Relaxed structures: SnPtS2Se2

Biaxial strain was applied to SnPtS2Se2 in the (0001) plane. Positive strain is tensile. Indices refer to the conventional cell of the ordered crystal (P-3m1). The atoms and the rest of the lattice relaxed, so that the only stress is the imposed one.

SnPtS2Se2 (P-3m1), relaxed in r2SCAN+D3(BJ) (our DFT code):
{"group": "P-3m1", "cell": {"a": 3.687, "c": 11.459}, "sites": [["Pt", "1b", 0, 0, 0.5], ["S", "2d", "1/3", "2/3", 0.127], ["Se", "2d", "1/3", "2/3", 0.6151], ["Sn", "1a", 0, 0, 0]]}

SnPtS2Se2 (P-3m1), relaxed in rVV10 (our DFT code):
{"group": "P-3m1", "cell": {"a": 3.793, "c": 10.964}, "sites": [["Pt", "1b", 0, 0, 0.5], ["S", "2d", "1/3", "2/3", 0.1353], ["Se", "2d", "1/3", "2/3", 0.6212], ["Sn", "1a", 0, 0, 0]]}

SnPtS2Se2 (P-3m1), relaxed in HSE06+D3(BJ) (our DFT code):
{"group": "P-3m1", "cell": {"a": 3.66, "c": 10.83}, "sites": [["Pt", "1b", 0, 0, 0.5], ["S", "2d", "1/3", "2/3", 0.1329], ["Se", "2d", "1/3", "2/3", 0.6201], ["Sn", "1a", 0, 0, 0]]}

SnPtS2Se2 (P-3m1), relaxed in rev-vdW-DF2 (CP2K):
{"group": "P-3m1", "cell": {"a": 3.776, "c": 10.881}, "sites": [["Pt", "1b", 0, 0, 0.5], ["S", "2d", "1/3", "2/3", 0.1373], ["Se", "2d", "1/3", "2/3", 0.6206], ["Sn", "1a", 0, 0, 0]]}

SnPtS2Se2 (P-3m1), -2% biaxial strain in the (0001) plane, relaxed in r2SCAN+D3(BJ) (our DFT code):
{"group": "P-3m1", "cell": {"a": 3.613, "c": 11.774}, "sites": [["Pt", "1b", 0, 0, 0.5], ["S", "2d", "1/3", "2/3", 0.1257], ["Se", "2d", "1/3", "2/3", 0.6156], ["Sn", "1a", 0, 0, 0]]}

SnPtS2Se2 (P-3m1), -2% biaxial strain in the (0001) plane, relaxed in rVV10 (our DFT code):
{"group": "P-3m1", "cell": {"a": 3.717, "c": 11.369}, "sites": [["Pt", "1b", 0, 0, 0.5], ["S", "2d", "1/3", "2/3", 0.1325], ["Se", "2d", "1/3", "2/3", 0.6206], ["Sn", "1a", 0, 0, 0]]}

SnPtS2Se2 (P-3m1), -2% biaxial strain in the (0001) plane, relaxed in r2SCAN+rVV10 (VASP):
{"group": "P-3m1", "cell": {"a": 3.616, "c": 11.837}, "sites": [["Pt", "1b", 0, 0, 0.5], ["S", "2d", "1/3", "2/3", 0.1253], ["Se", "2d", "1/3", "2/3", 0.6153], ["Sn", "1a", 0, 0, 0]]}

SnPtS2Se2 (P-3m1), -2% biaxial strain in the (0001) plane, relaxed in HSE06+D3(BJ) (our DFT code):
{"group": "P-3m1", "cell": {"a": 3.587, "c": 11.162}, "sites": [["Pt", "1b", 0, 0, 0.5], ["S", "2d", "1/3", "2/3", 0.1314], ["Se", "2d", "1/3", "2/3", 0.6204], ["Sn", "1a", 0, 0, 0]]}

SnPtS2Se2 (P-3m1), -2% biaxial strain in the (0001) plane, relaxed in rev-vdW-DF2 (CP2K):
{"group": "P-3m1", "cell": {"a": 3.701, "c": 11.297}, "sites": [["Pt", "1b", 0, 0, 0.5], ["S", "2d", "1/3", "2/3", 0.1342], ["Se", "2d", "1/3", "2/3", 0.6199], ["Sn", "1a", 0, 0, 0]]}

SnPtS2Se2 (P-3m1), -1% biaxial strain in the (0001) plane, relaxed in r2SCAN+D3(BJ) (our DFT code):
{"group": "P-3m1", "cell": {"a": 3.65, "c": 11.618}, "sites": [["Pt", "1b", 0, 0, 0.5], ["S", "2d", "1/3", "2/3", 0.1264], ["Se", "2d", "1/3", "2/3", 0.6153], ["Sn", "1a", 0, 0, 0]]}

SnPtS2Se2 (P-3m1), -1% biaxial strain in the (0001) plane, relaxed in rVV10 (our DFT code):
{"group": "P-3m1", "cell": {"a": 3.755, "c": 11.161}, "sites": [["Pt", "1b", 0, 0, 0.5], ["S", "2d", "1/3", "2/3", 0.1339], ["Se", "2d", "1/3", "2/3", 0.6209], ["Sn", "1a", 0, 0, 0]]}

SnPtS2Se2 (P-3m1), -1% biaxial strain in the (0001) plane, relaxed in r2SCAN+rVV10 (VASP):
{"group": "P-3m1", "cell": {"a": 3.653, "c": 11.677}, "sites": [["Pt", "1b", 0, 0, 0.5], ["S", "2d", "1/3", "2/3", 0.126], ["Se", "2d", "1/3", "2/3", 0.615], ["Sn", "1a", 0, 0, 0]]}

SnPtS2Se2 (P-3m1), -1% biaxial strain in the (0001) plane, relaxed in HSE06+D3(BJ) (our DFT code):
{"group": "P-3m1", "cell": {"a": 3.623, "c": 10.998}, "sites": [["Pt", "1b", 0, 0, 0.5], ["S", "2d", "1/3", "2/3", 0.1321], ["Se", "2d", "1/3", "2/3", 0.6202], ["Sn", "1a", 0, 0, 0]]}

SnPtS2Se2 (P-3m1), -1% biaxial strain in the (0001) plane, relaxed in rev-vdW-DF2 (CP2K):
{"group": "P-3m1", "cell": {"a": 3.738, "c": 11.089}, "sites": [["Pt", "1b", 0, 0, 0.5], ["S", "2d", "1/3", "2/3", 0.1358], ["Se", "2d", "1/3", "2/3", 0.6202], ["Sn", "1a", 0, 0, 0]]}

SnPtS2Se2 (P-3m1), +1% biaxial strain in the (0001) plane, relaxed in r2SCAN+D3(BJ) (our DFT code):
{"group": "P-3m1", "cell": {"a": 3.723, "c": 11.286}, "sites": [["Pt", "1b", 0, 0, 0.5], ["S", "2d", "1/3", "2/3", 0.1278], ["Se", "2d", "1/3", "2/3", 0.6151], ["Sn", "1a", 0, 0, 0]]}

SnPtS2Se2 (P-3m1), +1% biaxial strain in the (0001) plane, relaxed in rVV10 (our DFT code):
{"group": "P-3m1", "cell": {"a": 3.831, "c": 10.771}, "sites": [["Pt", "1b", 0, 0, 0.5], ["S", "2d", "1/3", "2/3", 0.1367], ["Se", "2d", "1/3", "2/3", 0.6215], ["Sn", "1a", 0, 0, 0]]}

SnPtS2Se2 (P-3m1), +1% biaxial strain in the (0001) plane, relaxed in r2SCAN+rVV10 (VASP):
{"group": "P-3m1", "cell": {"a": 3.727, "c": 11.319}, "sites": [["Pt", "1b", 0, 0, 0.5], ["S", "2d", "1/3", "2/3", 0.1277], ["Se", "2d", "1/3", "2/3", 0.615], ["Sn", "1a", 0, 0, 0]]}

SnPtS2Se2 (P-3m1), +1% biaxial strain in the (0001) plane, relaxed in HSE06+D3(BJ) (our DFT code):
{"group": "P-3m1", "cell": {"a": 3.696, "c": 10.658}, "sites": [["Pt", "1b", 0, 0, 0.5], ["S", "2d", "1/3", "2/3", 0.1337], ["Se", "2d", "1/3", "2/3", 0.6201], ["Sn", "1a", 0, 0, 0]]}

SnPtS2Se2 (P-3m1), +1% biaxial strain in the (0001) plane, relaxed in rev-vdW-DF2 (CP2K) (doubtful: it relaxed to a cell whose proportions differ from the given one's by over 8%):
{"group": "P-3m1", "cell": {"a": 3.814, "c": 10.681}, "sites": [["Pt", "1b", 0, 0, 0.5], ["S", "2d", "1/3", "2/3", 0.1389], ["Se", "2d", "1/3", "2/3", 0.621], ["Sn", "1a", 0, 0, 0]]}

SnPtS2Se2 (P-3m1), +2% biaxial strain in the (0001) plane, relaxed in r2SCAN+D3(BJ) (our DFT code):
{"group": "P-3m1", "cell": {"a": 3.76, "c": 11.101}, "sites": [["Pt", "1b", 0, 0, 0.5], ["S", "2d", "1/3", "2/3", 0.1288], ["Se", "2d", "1/3", "2/3", 0.6152], ["Sn", "1a", 0, 0, 0]]}

SnPtS2Se2 (P-3m1), +2% biaxial strain in the (0001) plane, relaxed in rVV10 (our DFT code):
{"group": "P-3m1", "cell": {"a": 3.869, "c": 10.584}, "sites": [["Pt", "1b", 0, 0, 0.5], ["S", "2d", "1/3", "2/3", 0.138], ["Se", "2d", "1/3", "2/3", 0.6218], ["Sn", "1a", 0, 0, 0]]}

SnPtS2Se2 (P-3m1), +2% biaxial strain in the (0001) plane, relaxed in r2SCAN+rVV10 (VASP):
{"group": "P-3m1", "cell": {"a": 3.764, "c": 11.133}, "sites": [["Pt", "1b", 0, 0, 0.5], ["S", "2d", "1/3", "2/3", 0.1287], ["Se", "2d", "1/3", "2/3", 0.6151], ["Sn", "1a", 0, 0, 0]]}

SnPtS2Se2 (P-3m1), +2% biaxial strain in the (0001) plane, relaxed in HSE06+D3(BJ) (our DFT code):
{"group": "P-3m1", "cell": {"a": 3.733, "c": 10.479}, "sites": [["Pt", "1b", 0, 0, 0.5], ["S", "2d", "1/3", "2/3", 0.1346], ["Se", "2d", "1/3", "2/3", 0.6201], ["Sn", "1a", 0, 0, 0]]}

SnPtS2Se2 (P-3m1), +2% biaxial strain in the (0001) plane, relaxed in rev-vdW-DF2 (CP2K) (doubtful: it relaxed to a cell whose proportions differ from the given one's by over 8%):
{"group": "P-3m1", "cell": {"a": 3.852, "c": 10.486}, "sites": [["Pt", "1b", 0, 0, 0.5], ["S", "2d", "1/3", "2/3", 0.1404], ["Se", "2d", "1/3", "2/3", 0.6213], ["Sn", "1a", 0, 0, 0]]}

SnPtS2Se2 (P-3m1), +2% biaxial strain in the (0001) plane, other dimensions held, relaxed in r2SCAN+D3(BJ) (our DFT code):
{"group": "P-3m1", "cell": {"a": 3.76, "c": 11.459}, "sites": [["Pt", "1b", 0, 0, 0.5], ["S", "2d", "1/3", "2/3", 0.125], ["Se", "2d", "1/3", "2/3", 0.612], ["Sn", "1a", 0, 0, 0]]}

SnPtS2Se2 (P-3m1), +2% biaxial strain in the (0001) plane, other dimensions held, relaxed in rVV10 (our DFT code):
{"group": "P-3m1", "cell": {"a": 3.869, "c": 10.962}, "sites": [["Pt", "1b", 0, 0, 0.5], ["S", "2d", "1/3", "2/3", 0.1338], ["Se", "2d", "1/3", "2/3", 0.6182], ["Sn", "1a", 0, 0, 0]]}

SnPtS2Se2 (P-3m1), +2% biaxial strain in the (0001) plane, other dimensions held, relaxed in r2SCAN+rVV10 (VASP):
{"group": "P-3m1", "cell": {"a": 3.764, "c": 11.498}, "sites": [["Pt", "1b", 0, 0, 0.5], ["S", "2d", "1/3", "2/3", 0.1249], ["Se", "2d", "1/3", "2/3", 0.6119], ["Sn", "1a", 0, 0, 0]]}

SnPtS2Se2 (P-3m1), +2% biaxial strain in the (0001) plane, other dimensions held, relaxed in HSE06+D3(BJ) (our DFT code):
{"group": "P-3m1", "cell": {"a": 3.733, "c": 10.83}, "sites": [["Pt", "1b", 0, 0, 0.5], ["S", "2d", "1/3", "2/3", 0.1308], ["Se", "2d", "1/3", "2/3", 0.6169], ["Sn", "1a", 0, 0, 0]]}

SnPtS2Se2 (P-3m1), +2% biaxial strain in the (0001) plane, other dimensions held, relaxed in rev-vdW-DF2 (CP2K):
{"group": "P-3m1", "cell": {"a": 3.852, "c": 10.883}, "sites": [["Pt", "1b", 0, 0, 0.5], ["S", "2d", "1/3", "2/3", 0.1358], ["Se", "2d", "1/3", "2/3", 0.6176], ["Sn", "1a", 0, 0, 0]]}
